Relaxed structures: MgZn2Se2Te

One point defect at a time was put into MgZn2Se2Te: Se vacancy (site 2 of 4); Te vacancy (next to 3 Mg and 1 Zn); Te vacancy (next to 4 Zn). The perfect cell has 48 atoms. Its lattice was held, and the atoms relaxed.

A neutral Se vacancy (site 2 of 4) in MgZn2Se2Te (P3m1), 48-atom cell, relaxed in HSE06:
47
Lattice="8.3889 0 0 -4.1945 7.265 0 0 0 20.6614" pbc="T T T"
Te 0.006 2.404 0.9
Te 4.209 2.4 0.923
Te -2.079 6.035 0.883
Te 2.105 6.047 0.906
Zn -0.019 2.429 3.544
Zn -2.122 6.06 3.538
Zn 4.185 2.47 3.583
Zn 2.058 6.096 3.553
Te 2.085 1.223 4.503
Te -0.027 4.852 4.525
Te 6.275 1.246 4.564
Te 4.151 4.902 4.569
Zn 2.033 1.258 7.148
Zn 6.273 1.241 7.242
Zn 0.003 4.899 7.19
Zn 4.095 4.959 7.248
Se 4.158 0.035 7.92
Se 6.23 3.712 7.919
Se 2.034 3.637 7.988
Se -0.018 0.139 8.097
Zn 5.61 4.024 10.223
Zn 0.063 7.066 10.378
Zn 0.624 0.989 10.473
Zn 1.803 3.363 10.528
Se 4.149 2.327 11.137
Se 1.981 5.766 11.118
Se -2.176 6.174 11.177
Mg 0.177 2.302 13.513
Mg 2.096 5.94 13.631
Mg 4.305 2.369 13.7
Mg -2.053 5.967 13.738
Se 6.437 1.135 14.44
Se 2.207 1.139 14.544
Se 0.03 4.682 14.515
Se 4.219 4.78 14.56
Zn 6.374 1.146 16.939
Zn 2.152 1.154 17.019
Zn 0.038 4.739 16.994
Zn 4.234 4.777 17.017
Se 0.07 7.193 17.732
Se 2.139 3.568 17.799
Se 6.327 3.551 17.77
Se -4.141 7.206 17.774
Mg 0.022 7.253 20.336
Mg 2.115 3.613 20.388
Mg 6.297 3.602 20.359
Mg -4.182 7.246 20.362

A neutral Se vacancy (site 2 of 4) in MgZn2Se2Te (P3m1), 48-atom cell, relaxed in PBEsol:
47
Lattice="8.3022 0 0 -4.1511 7.1899 0 0 0 20.5049" pbc="T T T"
Te 0.001 2.381 0.934
Te -2.053 5.974 0.916
Te 2.08 5.99 0.943
Te 4.164 2.374 0.968
Zn -0.024 2.402 3.539
Zn -2.111 5.992 3.537
Zn 4.137 2.444 3.593
Zn 2.028 6.029 3.554
Te 2.055 1.205 4.49
Te -0.035 4.797 4.511
Te 6.207 1.229 4.553
Te 4.098 4.852 4.572
Zn 2.001 1.233 7.103
Zn -0.002 4.844 7.144
Zn 6.197 1.226 7.195
Zn 4.046 4.899 7.228
Se 4.103 0.032 7.859
Se 1.999 3.585 7.943
Se 6.166 3.666 7.861
Se -0.031 0.137 8.058
Zn 5.522 3.986 10.139
Zn 0.051 6.984 10.292
Zn 0.631 0.989 10.376
Zn 1.762 3.305 10.451
Se 4.078 2.289 11.031
Se 1.977 5.699 10.984
Se -2.173 6.123 11.077
Mg 0.217 2.289 13.258
Mg 2.074 5.896 13.505
Mg 4.281 2.343 13.595
Mg -2.017 5.91 13.641
Se 6.42 1.144 14.31
Se 2.185 1.144 14.431
Se 0.046 4.615 14.394
Se 4.174 4.74 14.453
Zn 6.327 1.141 16.781
Zn 0.049 4.689 16.846
Zn 2.135 1.148 16.877
Zn 4.197 4.73 16.883
Se 6.27 3.516 17.613
Se -4.089 7.134 17.622
Se 0.084 7.122 17.559
Se 2.125 3.534 17.653
Mg 2.094 3.579 20.238
Mg 6.224 3.565 20.2
Mg -4.138 7.172 20.208
Mg 0.023 7.184 20.167

A neutral Se vacancy (site 2 of 4) in MgZn2Se2Te (P3m1), 48-atom cell, relaxed in r2SCAN:
47
Lattice="8.3545 0 0 -4.1772 7.2352 0 0 0 20.5834" pbc="T T T"
Te 0.005 2.393 0.912
Te 4.192 2.391 0.939
Te -2.069 6.009 0.895
Te 2.096 6.023 0.922
Zn -0.023 2.423 3.541
Zn -2.117 6.036 3.536
Zn 4.166 2.456 3.586
Zn 2.051 6.068 3.555
Te 2.07 1.218 4.493
Te -0.029 4.834 4.515
Te 6.249 1.239 4.557
Te 4.134 4.879 4.568
Zn 2.022 1.25 7.123
Zn 6.244 1.238 7.22
Zn 0.005 4.878 7.167
Zn 4.08 4.937 7.237
Se 4.138 0.034 7.889
Se 6.21 3.696 7.897
Se 2.025 3.617 7.96
Se -0.022 0.142 8.075
Zn 5.566 4.018 10.181
Zn 0.059 7.032 10.332
Zn 0.641 1.007 10.416
Zn 1.768 3.322 10.484
Se 4.129 2.314 11.083
Se 1.962 5.722 11.059
Se -2.18 6.159 11.126
Mg 0.187 2.298 13.417
Mg 4.294 2.357 13.644
Mg 2.09 5.917 13.571
Mg -2.041 5.946 13.686
Se 6.425 1.133 14.377
Se 2.198 1.141 14.488
Se 0.033 4.66 14.458
Se 4.203 4.761 14.505
Zn 6.356 1.142 16.863
Zn 2.147 1.152 16.948
Zn 0.041 4.719 16.922
Zn 4.219 4.757 16.948
Se 6.304 3.536 17.694
Se 2.133 3.554 17.726
Se -4.119 7.177 17.699
Se 0.076 7.165 17.653
Mg 2.107 3.6 20.313
Mg 6.27 3.586 20.281
Mg -4.165 7.215 20.285
Mg 0.022 7.225 20.258

A neutral Te vacancy (next to 3 Mg and 1 Zn) in MgZn2Se2Te (P3m1), 48-atom cell, relaxed in HSE06:
{"group": "P3m1", "cell": {"a": 8.389, "c": 20.661}, "sites": [["Mg", "1a", 0, 0, 0.6648], ["Mg", "1b", "1/3", "2/3", 0.9871], ["Mg", "3d", 0.2656, 0.1328, 0.9902], ["Mg", "3d", 0.501, 0.0021, 0.6658], ["Se", "1a", 0, 0, 0.5386], ["Se", "1b", "1/3", "2/3", 0.3835], ["Se", "1b", "1/3", "2/3", 0.8618], ["Se", "1c", "2/3", "1/3", 0.7092], ["Se", "3d", 0.1666, 0.3331, 0.7057], ["Se", "3d", 0.3303, 0.1651, 0.8648], ["Se", "3d", 0.3331, 0.1665, 0.3817], ["Se", "3d", 0.5005, 0.001, 0.5394], ["Te", "1c", "2/3", "1/3", 0.2165], ["Te", "3d", 0.1725, 0.345, 0.2161], ["Te", "3d", 0.5061, 0.0122, 0.0373], ["Zn", "1a", 0, 0, 0.1958], ["Zn", "1b", "1/3", "2/3", 0.5041], ["Zn", "1c", "2/3", "1/3", 0.3455], ["Zn", "1c", "2/3", "1/3", 0.831], ["Zn", "3d", 0.1654, 0.3308, 0.8259], ["Zn", "3d", 0.1677, 0.3354, 0.3464], ["Zn", "3d", 0.3333, 0.1666, 0.5023], ["Zn", "3d", 0.5035, 0.0069, 0.1631]]}

A neutral Te vacancy (next to 3 Mg and 1 Zn) in MgZn2Se2Te (P3m1), 48-atom cell, relaxed in PBEsol:
{"group": "P3m1", "cell": {"a": 8.302, "c": 20.505}, "sites": [["Mg", "1a", 0, 0, 0.6641], ["Mg", "1b", "1/3", "2/3", 0.9874], ["Mg", "3d", 0.2627, 0.1314, 0.9913], ["Mg", "3d", 0.5011, 0.0023, 0.6652], ["Se", "1a", 0, 0, 0.5371], ["Se", "1b", "1/3", "2/3", 0.3827], ["Se", "1b", "1/3", "2/3", 0.8614], ["Se", "1c", "2/3", "1/3", 0.7105], ["Se", "3d", 0.1665, 0.3331, 0.7066], ["Se", "3d", 0.3304, 0.1652, 0.8652], ["Se", "3d", 0.333, 0.1665, 0.3811], ["Se", "3d", 0.5005, 0.001, 0.5379], ["Te", "1c", "2/3", "1/3", 0.217], ["Te", "3d", 0.1728, 0.3456, 0.2161], ["Te", "3d", 0.5071, 0.0143, 0.0385], ["Zn", "1a", 0, 0, 0.1952], ["Zn", "1b", "1/3", "2/3", 0.503], ["Zn", "1c", "2/3", "1/3", 0.3455], ["Zn", "1c", "2/3", "1/3", 0.8317], ["Zn", "3d", 0.1652, 0.3305, 0.8264], ["Zn", "3d", 0.1675, 0.335, 0.3459], ["Zn", "3d", 0.3332, 0.1666, 0.5013], ["Zn", "3d", 0.5035, 0.0071, 0.1639]]}

A neutral Te vacancy (next to 3 Mg and 1 Zn) in MgZn2Se2Te (P3m1), 48-atom cell, relaxed in r2SCAN:
{"group": "P3m1", "cell": {"a": 8.354, "c": 20.583}, "sites": [["Mg", "1a", 0, 0, 0.6645], ["Mg", "1b", "1/3", "2/3", 0.9869], ["Mg", "3d", 0.2651, 0.1326, 0.9908], ["Mg", "3d", 0.501, 0.0021, 0.6656], ["Se", "1a", 0, 0, 0.538], ["Se", "1b", "1/3", "2/3", 0.3831], ["Se", "1b", "1/3", "2/3", 0.8614], ["Se", "1c", "2/3", "1/3", 0.7095], ["Se", "3d", 0.1665, 0.333, 0.7059], ["Se", "3d", 0.3304, 0.1652, 0.8648], ["Se", "3d", 0.3331, 0.1665, 0.3816], ["Se", "3d", 0.5005, 0.0009, 0.5388], ["Te", "1c", "2/3", "1/3", 0.2168], ["Te", "3d", 0.1723, 0.3446, 0.2161], ["Te", "3d", 0.506, 0.0121, 0.0381], ["Zn", "1a", 0, 0, 0.1956], ["Zn", "1b", "1/3", "2/3", 0.5036], ["Zn", "1c", "2/3", "1/3", 0.3455], ["Zn", "1c", "2/3", "1/3", 0.831], ["Zn", "3d", 0.1652, 0.3305, 0.8259], ["Zn", "3d", 0.1675, 0.3351, 0.3463], ["Zn", "3d", 0.3333, 0.1666, 0.5019], ["Zn", "3d", 0.5034, 0.0068, 0.1637]]}

A neutral Te vacancy (next to 4 Zn) in MgZn2Se2Te (P3m1), 48-atom cell, relaxed in HSE06:
47
Lattice="8.3889 0 0 -4.1945 7.265 0 0 0 20.6614" pbc="T T T"
Te -2.143 6.077 0.842
Te -0.023 2.456 0.949
Te 2.089 6.017 0.921
Te 4.159 2.394 1.029
Zn -2.129 5.425 3.329
Zn 2.93 2.327 3.491
Zn 2.179 6.262 3.579
Zn 0.479 2.21 3.698
Te 6.432 1.427 4.416
Te 4.095 4.685 4.486
Te 0.092 4.893 4.482
Zn 6.407 1.28 6.991
Zn 4.288 4.839 7.098
Zn -0.045 4.89 7.097
Zn 2.152 1.256 7.619
Se 0.06 0.009 7.896
Se 4.271 0.056 7.874
Se -2.053 3.654 7.92
Se 2.118 3.69 7.895
Zn 0.037 0.019 10.384
Zn 4.247 0.036 10.366
Zn -2.06 3.665 10.384
Zn 2.125 3.673 10.382
Se 0.035 2.445 11.137
Se 4.223 2.455 11.13
Se -2.049 6.089 11.132
Se 2.132 6.086 11.133
Mg 0.015 2.437 13.732
Mg 4.204 2.441 13.724
Mg -2.078 6.074 13.726
Mg 2.107 6.07 13.733
Se 2.112 1.227 14.574
Se 6.3 1.228 14.567
Se 0.01 4.857 14.581
Se 4.21 4.863 14.565
Zn 6.289 1.219 17.045
Zn 4.197 4.853 17.046
Zn 2.1 1.223 17.053
Zn -0.004 4.849 17.065
Se -0.002 0.011 17.796
Se 4.194 0.008 17.816
Se 2.101 3.644 17.795
Se 6.281 3.634 17.815
Mg 4.219 0.026 20.411
Mg 8.304 0.068 20.384
Mg 2.103 3.573 20.381
Mg 6.237 3.594 20.413

A neutral Te vacancy (next to 4 Zn) in MgZn2Se2Te (P3m1), 48-atom cell, relaxed in PBEsol:
47
Lattice="8.3022 0 0 -4.1511 7.1899 0 0 0 20.5049" pbc="T T T"
Te -2.125 6.051 0.867
Te -0.013 2.442 1.009
Te 2.076 5.919 0.954
Te 4.163 2.35 1.136
Zn -2.116 5.379 3.322
Zn 2.858 2.282 3.517
Zn 2.164 6.2 3.572
Zn 0.446 2.188 3.708
Te 6.322 1.43 4.375
Te 0.096 4.83 4.446
Te 4.04 4.613 4.457
Zn 6.327 1.265 6.931
Zn -0.048 4.837 7.036
Zn 4.241 4.796 7.04
Zn 2.122 1.25 7.521
Se 0.048 0.013 7.808
Se 4.223 0.055 7.787
Se -2.037 3.614 7.845
Se 2.091 3.663 7.811
Zn 0.039 0.024 10.272
Zn 4.195 0.041 10.253
Zn -2.04 3.631 10.284
Zn 2.1 3.633 10.273
Se 0.033 2.422 11.017
Se 4.177 2.434 11.008
Se -2.029 6.029 11.013
Se 2.108 6.027 11.004
Mg 0.018 2.412 13.608
Mg 4.161 2.418 13.598
Mg -2.051 6.008 13.604
Mg 2.087 6.007 13.604
Se 2.093 1.212 14.476
Se 6.236 1.216 14.465
Se 0.016 4.805 14.492
Se 4.168 4.814 14.469
Zn 2.086 1.211 16.925
Zn 6.229 1.206 16.914
Zn 4.16 4.8 16.923
Zn 0.003 4.796 16.95
Se 0.004 0.012 17.651
Se 4.158 0.01 17.676
Se 2.089 3.601 17.666
Se 6.222 3.593 17.685
Mg 8.193 0.087 20.232
Mg 4.201 0.033 20.265
Mg 2.131 3.485 20.251
Mg 6.177 3.577 20.283

A neutral Te vacancy (next to 4 Zn) in MgZn2Se2Te (P3m1), 48-atom cell, relaxed in r2SCAN:
47
Lattice="8.3545 0 0 -4.1772 7.2352 0 0 0 20.5834" pbc="T T T"
Te 2.081 5.99 0.931
Te -2.139 6.057 0.855
Te -0.024 2.446 0.967
Te 4.14 2.378 1.059
Zn -2.127 5.415 3.33
Zn 2.898 2.327 3.493
Zn 2.174 6.232 3.575
Zn 0.487 2.206 3.703
Te 6.417 1.415 4.405
Te 4.077 4.659 4.477
Te 0.086 4.882 4.469
Zn 6.382 1.271 6.967
Zn 4.271 4.818 7.075
Zn -0.046 4.871 7.071
Zn 2.143 1.252 7.58
Se 4.253 0.058 7.835
Se 0.063 0.008 7.859
Se -2.044 3.636 7.887
Se 2.107 3.675 7.856
Zn 0.042 0.019 10.332
Zn 4.228 0.039 10.312
Zn -2.05 3.65 10.336
Zn 2.116 3.655 10.33
Se 0.036 2.434 11.081
Se 4.206 2.446 11.074
Se -2.038 6.063 11.078
Se 2.124 6.061 11.071
Mg 0.016 2.427 13.674
Mg 4.188 2.431 13.665
Mg -2.068 6.048 13.669
Mg 2.099 6.044 13.671
Se 2.105 1.221 14.521
Se 6.274 1.222 14.514
Se 0.012 4.836 14.532
Se 4.193 4.843 14.513
Zn 2.093 1.219 16.984
Zn 6.263 1.214 16.977
Zn -0.005 4.828 17.002
Zn 4.18 4.832 16.98
Se -0.001 0.011 17.722
Se 4.177 0.008 17.745
Se 2.093 3.628 17.725
Se 6.254 3.617 17.749
Mg 4.201 0.025 20.336
Mg 8.267 0.072 20.305
Mg 2.097 3.553 20.309
Mg 6.206 3.578 20.348
